Orthorhombic Cd3ZnPbSeTe4 from first principles

Cd3ZnPbSeTe4 was built from Cd3Hg2SeTe4 (I-4m2; itself made from CdTe by substitution) by replacing 50% of the Hg by Zn in an ordered pattern, then replacing Hg by Pb.

How was it computed?
We optimised the atoms and lattice with plane-wave r2SCAN in VASP, keeping the symmetry. We then ran the hybrid HSE06@PBE (GPAW) on the result. For comparison we relaxed it with PBE (VASP).

Computing times, on virtual CPUs of a shared server
Method | k-points | One run
r2SCAN (VASP) | 3×3×3 | not given
r2SCAN (GPAW) | 3×3×3 | 59 min on 8 CPUs
PBE (VASP) | 3×3×3 | not given
rSCAN (VASP) | 3×3×3 | not given
HSE06@PBE (GPAW) | 2×2×2 | 9.2 min on 8 CPUs
One run is the wall time to compute the 20-atom cell from scratch, at fixed geometry with those k-points, plus any analysis of its bands, orbitals and charges, which differs between methods.

Spin-orbit coupling is left out of the properties listed below, though the crystal holds Pb and Te.

Where are the atoms?
The crystal is orthorhombic (C222). Its primitive cell in fractional coordinates:
a, b, c = 6.605, 6.621, 16.219 Å; α, β, γ = 90°, 101.75°, 90°
Se 0.5 0.2387 0.5
Se 0 0.7613 0.5
Cd 0 0 0
Cd 0.5 0.5 0
Cd 0.7088 0.5 0.4175
Cd 0.2045 0 0.4089
Cd 0.7955 0 0.5911
Cd 0.2912 0.5 0.5825
Te 0.2778 0.2729 0.1024
Te 0.8245 0.7271 0.1024
Te 0.9353 0.2859 0.3132
Te 0.3778 0.7141 0.3132
Te 0.0647 0.2859 0.6868
Te 0.6222 0.7141 0.6868
Te 0.7222 0.2729 0.8976
Te 0.1755 0.7271 0.8976
Zn 0.8977 0.5 0.7954
Zn 0.1023 0.5 0.2046
Pb 0.3939 0 0.7879
Pb 0.6061 0 0.2121

What is known of its stability?
At 0 K, the machine-learned potential PET-OMat-S finds no imaginary vibration in a supercell of 80 atoms.

What does the calculation predict?
Property | r2SCAN | HSE06@PBE | PBE
Band gap (eV) | 0.53 | 0.66 | 0.26
Formation energy (eV/atom) | −0.495 | n/a | −0.403
Volume per atom (Å³) | 34.72 | n/a | 35.76
Harmonic-mean electron mass (m_e) | 0.204 | n/a | n/a

In r2SCAN the gap is indirect; the valence edge is mainly Te p.